Computed properties of Ir3Rh3TiAl (Fmmm)

This crystal was modelled from Pt3Cu3Al2 (Pmmm) by replacing Cu by Rh, then replacing Pt by Ir, then replacing 50% of the Al by Ti in an ordered pattern.

How was it computed?
We optimised the atoms and lattice with plane-wave r2SCAN in our DFT code, keeping the symmetry. For comparison we relaxed it with the hybrid HSE06 (our DFT code) and PBEsol (our DFT code).

Computing times, on virtual CPUs of a shared AMD EPYC server
Method | k-points | One run
r2SCAN (our DFT code) | 6×6×6 | 2.6 min on 1 CPU
r2SCAN (GPAW) | 6×6×6 | not given
PBEsol (our DFT code) | 6×6×6 | 93 s on 1 CPU
LAK (VASP) | 6×6×6 | not given
HSE06 (our DFT code) | 6×6×6 | 2 min on 12 CPUs
One run is the wall time to compute the 16-atom cell from scratch, at fixed geometry with those k-points, plus any analysis of its bands, orbitals and charges, which differs between methods.

HSE06 tends to make a metal's bands too wide and its moments too large, so a GGA is often nearer to measurement. The density of states is a broadened average over interpolated bands, and can be 20% or more from the value at the Fermi level itself.

Where are the atoms?
The crystal is orthorhombic, Fmmm (No. 69), with a = 7.650 Å, b = 7.653 Å, c = 15.295 Å. Its sites are Ti 8i (0, 0, 0.3791); Al 8i (0, 0, 0.1302); Rh 8c (0, 1/4, 1/4), 16j (1/4, 1/4, 0.1252); Ir 8g (0.247, 0, 0), 8d (1/4, 0, 1/4), 8h (0, 0.246, 0).

What does the calculation predict?
Formation energy (eV/atom): r2SCAN gives −0.592, HSE06 gives −0.692, PBEsol gives −0.549
Volume per atom (Å³): r2SCAN gives 13.99, HSE06 gives 13.82, PBEsol gives 13.81
Bulk modulus (GPa): PBEsol gives 283
Density of states within 0.4 eV of E_F (states/eV per atom): r2SCAN gives 0.77, HSE06 gives 0.51, PBEsol gives 0.82
Shear modulus (GPa): PBEsol gives 133
Debye temperature from elasticity (K): PBEsol gives 420

It has no band gap in r2SCAN, and the states at the Fermi level are mainly Ir d and Rh d. It has none in HSE06 either.

What is known of its stability?
At 0 K, PBEsol finds no imaginary vibration at the zone centre. Its r2SCAN energy of mixing from Ir3Rh3Al2 and Ir3Rh3Ti2 in the Pmmm structure is −13 meV/atom.